CdZn2SeTe2 (Cm)

This crystal was built from CdZn2STe2 (Cm; itself made from ZnTe by substitution) by replacing S by Se.

The geometry is from r2SCAN (500 eV cutoff) under symmetry constraints. Single-point runs followed with the hybrid HSE06. Values from PBEsol and the machine-learned potential MACE-MPA-0 follow a separate relaxation.

Computing times, on virtual CPUs of a shared Intel Xeon (Granite Rapids) server
Method | k-points | One run
r2SCAN | 10×10×7 | 3.5 min on 4 CPUs
PBEsol | 10×10×7 | 5.1 min on 2 CPUs
r2SCAN+rVV10 | 10×10×7 | 3.1 min on 2 CPUs
HSE06 | 5×5×4 | 2.2 min on 8 CPUs
MACE-MPA-0 | n/a | under 1 s on 1 CPU
One run is the wall time to compute the 6-atom cell from scratch, at fixed geometry with those k-points, plus any analysis of its bands, orbitals and charges, which differs between methods.

Spin-orbit coupling is left out of the properties listed below, though the crystal holds Te.

The crystal is monoclinic (Cm). Its primitive cell in fractional coordinates:
a, b, c = 7.481, 7.481, 6.113 Å; α, β, γ = 113.72°, 113.72°, 33.42°
Se 0.842 0.842 0.6068
Zn 0.9892 0.9892 0.5001
Zn 0.3363 0.3363 0.816
Cd 0.6754 0.6754 0.1897
Te 0.4901 0.4901 0.25
Te 0.167 0.167 0.8875

Cd has 1 Se at 2.66 and 3 Te at 2.80 to 2.83 Å.

Property | Method and value
Band gap (eV) | r2SCAN gives 1.23, HSE06 gives 1.66, PBEsol gives 0.70
Formation energy (eV/atom) | r2SCAN gives −0.627, PBEsol gives −0.455, MACE-MPA-0 gives −0.539
Volume per atom (Å³) | r2SCAN gives 28.50, PBEsol gives 27.81, MACE-MPA-0 gives 29.74
Bulk modulus (GPa) | PBEsol gives 51, MACE-MPA-0 gives 44
Harmonic-mean electron mass (m_e) | r2SCAN gives 0.106
Harmonic-mean hole mass (m_e) | r2SCAN gives 0.24
Shear modulus (GPa) | PBEsol gives 21, MACE-MPA-0 gives 18
Debye temperature from elasticity (K) | PBEsol gives 210, MACE-MPA-0 gives 199

In r2SCAN the gap is direct; the valence edge is mainly Te p; the conduction edge is mainly Zn s and Te s.

At 0 K, r2SCAN finds no imaginary vibration at the zone centre.